Relaxed structures: Sn2Ge2S7Se

Hydrostatic pressure was applied to Sn2Ge2S7Se. The atoms and the lattice relaxed at each pressure.

Sn2Ge2S7Se (P3m1), at 2 GPa, relaxed in PBE+D3(BJ) (VASP):
{"group": "P3m1", "cell": {"a": 3.539, "c": 22.281}, "sites": [["Ge", "1a", 0, 0, 0.5037], ["Ge", "1a", 0, 0, 0.9981], ["S", "1b", "1/3", "2/3", 0.0588], ["S", "1b", "1/3", "2/3", 0.5642], ["S", "1b", "1/3", "2/3", 0.8188], ["S", "1c", "2/3", "1/3", 0.1768], ["S", "1c", "2/3", "1/3", 0.4427], ["S", "1c", "2/3", "1/3", 0.6829], ["S", "1c", "2/3", "1/3", 0.9375], ["Se", "1b", "1/3", "2/3", 0.3208], ["Sn", "1a", 0, 0, 0.2449], ["Sn", "1a", 0, 0, 0.7509]]}

Sn2Ge2S7Se (P3m1), at 4 GPa, relaxed in PBE+D3(BJ) (VASP):
{"group": "P3m1", "cell": {"a": 3.519, "c": 21.709}, "sites": [["Ge", "1a", 0, 0, 0.5038], ["Ge", "1a", 0, 0, 0.998], ["S", "1b", "1/3", "2/3", 0.0601], ["S", "1b", "1/3", "2/3", 0.5657], ["S", "1b", "1/3", "2/3", 0.8207], ["S", "1c", "2/3", "1/3", 0.1748], ["S", "1c", "2/3", "1/3", 0.4414], ["S", "1c", "2/3", "1/3", 0.6812], ["S", "1c", "2/3", "1/3", 0.936], ["Se", "1b", "1/3", "2/3", 0.3225], ["Sn", "1a", 0, 0, 0.2447], ["Sn", "1a", 0, 0, 0.751]]}

Sn2Ge2S7Se (P3m1), at 8 GPa, relaxed in PBE+D3(BJ) (VASP):
{"group": "P3m1", "cell": {"a": 3.485, "c": 20.951}, "sites": [["Ge", "1a", 0, 0, 0.5039], ["Ge", "1a", 0, 0, 0.998], ["S", "1b", "1/3", "2/3", 0.062], ["S", "1b", "1/3", "2/3", 0.5678], ["S", "1b", "1/3", "2/3", 0.8231], ["S", "1c", "2/3", "1/3", 0.1723], ["S", "1c", "2/3", "1/3", 0.4396], ["S", "1c", "2/3", "1/3", 0.6787], ["S", "1c", "2/3", "1/3", 0.9341], ["Se", "1b", "1/3", "2/3", 0.3249], ["Sn", "1a", 0, 0, 0.2447], ["Sn", "1a", 0, 0, 0.7509]]}
